Computed properties of Ta3NbSi3 (Cmcm)

This crystal was derived from Nb4Sn3 (I4/mmm) by replacing Sn by Si, then replacing 75% of the Nb by Ta in an ordered pattern.

How was it computed?
The geometry is from r2SCAN (VASP, 450 eV cutoff) under symmetry constraints. Values from PBEsol (VASP) and the machine-learned potential SevenNet-l3i5 follow a separate relaxation.

Computing times, on virtual CPUs of a shared Intel Xeon server
Method | k-points | One run
r2SCAN (VASP) | 7×7×7 | not given
r2SCAN (GPAW) | 7×7×7 | 11 min on 8 CPUs
PBEsol (VASP) | 7×7×7 | not given
SevenNet-l3i5 | n/a | under 1 s on 1 CPU
One run is the wall time to compute the 14-atom cell from scratch, at fixed geometry with those k-points, plus any analysis of its bands, orbitals and charges, which differs between methods.

The density of states is a broadened average over interpolated bands, and can be 20% or more from the value at the Fermi level itself.

What does the calculation predict?
Property | r2SCAN | PBEsol | SevenNet-l3i5
Formation energy (eV/atom) | −0.326 | −0.393 | −0.364
Volume per atom (Å³) | 15.93 | 15.68 | 15.98
Bulk modulus (GPa) | n/a | n/a | 185
Density of states within 0.4 eV of E_F (states/eV per atom) | 0.50 | 0.52 | n/a

It has no band gap in r2SCAN, and the states at the Fermi level are mainly Ta d and Nb d.

What is known of its stability?
At 0 K, SevenNet-l3i5 finds no imaginary vibration in a supercell of 56 atoms.

Where are the atoms?
The crystal is orthorhombic (Cmcm). Its primitive cell in POSCAR format:
Ta3NbSi3
1.0
-3.3851 3.3851 0
-3.3849 -3.3849 0
1.6925 1.6925 9.7344
Ta Nb Si
6 2 6
Direct
0 0.1489 0.2978
0.5 0.6489 0.2977
0.5 0.3511 0.7022
0 0.8511 0.7023
0 0.4295 0.859
0.5 0.0705 0.141
0.5 0.9294 0.8589
0 0.5706 0.1411
0 0 0.0001
0.5 0.5 0.9999
0 0.2865 0.5731
0.5 0.7864 0.5729
0.5 0.2135 0.4269
0 0.7136 0.4271